Crystal record: Ni3AuCu2Bi2 (Amm2)

Ni3AuCu2Bi2 was modelled from Ni3AuCu2Sn2 (Amm2; itself made from Cu3Sn by substitution) by replacing Sn by Bi.

We optimised the atoms and lattice with plane-wave r2SCAN in VASP, keeping the symmetry. For comparison we relaxed it with PBEsol (VASP) and the machine-learned potential MACE-MPA-0.

Computing times, on virtual CPUs of a shared Intel Xeon server
Method | k-points | One run
r2SCAN (VASP) | 9×8×8 | not given
r2SCAN (GPAW) | 9×8×8 | 7 min on 8 CPUs
PBEsol (VASP) | 9×8×8 | not given
MACE-MPA-0 | n/a | under 1 s on 1 CPU
One run is the wall time to compute the 8-atom cell from scratch, at fixed geometry with those k-points, plus any analysis of its bands, orbitals and charges, which differs between methods.

A machine-learned potential finds that this structure, once disturbed, distorts and gains at least 52 meV per atom. The properties listed below are for a state with no moment on Ni. The density of states is a broadened average over interpolated bands, and can be 20% or more from the value at the Fermi level itself.

The crystal is orthorhombic (Amm2). Its primitive cell in extended XYZ format, in Å:
8
Lattice="0 4.1661 0 4.9811 0 3.0578 4.9811 0 -3.0578" pbc="T T T"
Ni 8.422 0 0
Ni 5.644 0 1.662
Ni 5.644 0 -1.662
Cu 4.22 2.083 1.835
Cu 4.22 2.083 -1.835
Bi 6.611 2.083 0
Bi 3.521 0 0
Au 1.567 2.083 0

Method | Formation energy (eV/atom) | Volume per atom (Å³) | Density of states at E_F (states/eV per atom)
r2SCAN | 0.220 | 15.86 | 0.60
PBEsol | 0.149 | 15.45 | 0.61
MACE-MPA-0 | 0.134 | 16.51 | n/a

It has no band gap in r2SCAN, and the states at the Fermi level are mainly Ni d.

At 0 K, MACE-MPA-0 finds it unstable against strain. In r2SCAN it is unstable against its elements.